Crystal record: KNaBeGeCl6 (R3)

KNaBeGeCl6 was derived from K2BeGeCl6 (R3) by replacing 50% of the K by Na in an ordered pattern.

The geometry is from PBEsol (GPAW, 500 eV cutoff) under symmetry constraints. Single-point runs followed with G0W0@PBE (VASP). Values from the machine-learned potential MACE-MPA-0 follow a separate relaxation.

Computing times, on virtual CPUs of a shared Intel Xeon server
Method | k-points | One run
PBEsol (GPAW) | 5×5×5 | 4.3 min on 2 CPUs
r2SCAN (GPAW) | 5×5×5 | 7.3 min on 8 CPUs
DD-r2SCANH (VASP) | 3×3×3 | not given
HSE06 (VASP) | 3×3×3 | not given
G0W0@PBE (VASP) | 4×4×4 | not given
evGW@r2SCAN (VASP) | 2×2×2 | not given
MACE-MPA-0 | n/a | under 1 s on 1 CPU
One run is the wall time to compute the 10-atom cell from scratch, at fixed geometry with those k-points, plus any analysis of its bands, orbitals and charges, which differs between methods. One run of DD-r2SCANH (VASP) leaves out the run for its permittivity. Semilocal runs correct the energies, forces and stresses of HSE06 (VASP) for a coarse k-mesh, and a single run's time leaves them out.

The G0W0@PBE gap is rough, as its basis and k-mesh aren't fully converged.

The crystal is trigonal (R3). Its primitive cell in extended XYZ format, in Å:
10
Lattice="3.3878 1.9559 6.821 -3.3878 1.9559 6.821 0 -3.9119 6.821" pbc="T T T"
Be 0 0 15.427
Cl -2.252 0.262 12.362
Cl 1.353 1.82 12.362
Cl 0.899 -2.082 12.362
Cl -1.248 2.441 8.699
Cl 2.738 -0.139 8.699
Cl -1.49 -2.301 8.699
Na 0 0 20.434
K 0 0 10.2
Ge 0 0 4.347

At 0 K, PBEsol finds no imaginary vibration at the zone centre. Its PBEsol energy of mixing from K2BeGeCl6 and Na2BeGeCl6 in the R3 structure is +6 meV/atom.

Band gap (eV): PBEsol gives 3.95, G0W0@PBE gives 6.23
Formation energy (eV/atom): PBEsol gives −1.449, MACE-MPA-0 gives −1.545
Volume per atom (Å³): PBEsol gives 27.12, MACE-MPA-0 gives 29.89
Bulk modulus (GPa): PBEsol gives 13, MACE-MPA-0 gives 13

In PBEsol the gap is indirect; the valence edge is mainly Cl p and Ge s; the conduction edge is mainly Ge p and Cl p. evGW@r2SCAN tends to overestimate gaps. The self-consistent evGW@r2SCAN in the program VASP gives a band gap of 7.20 eV.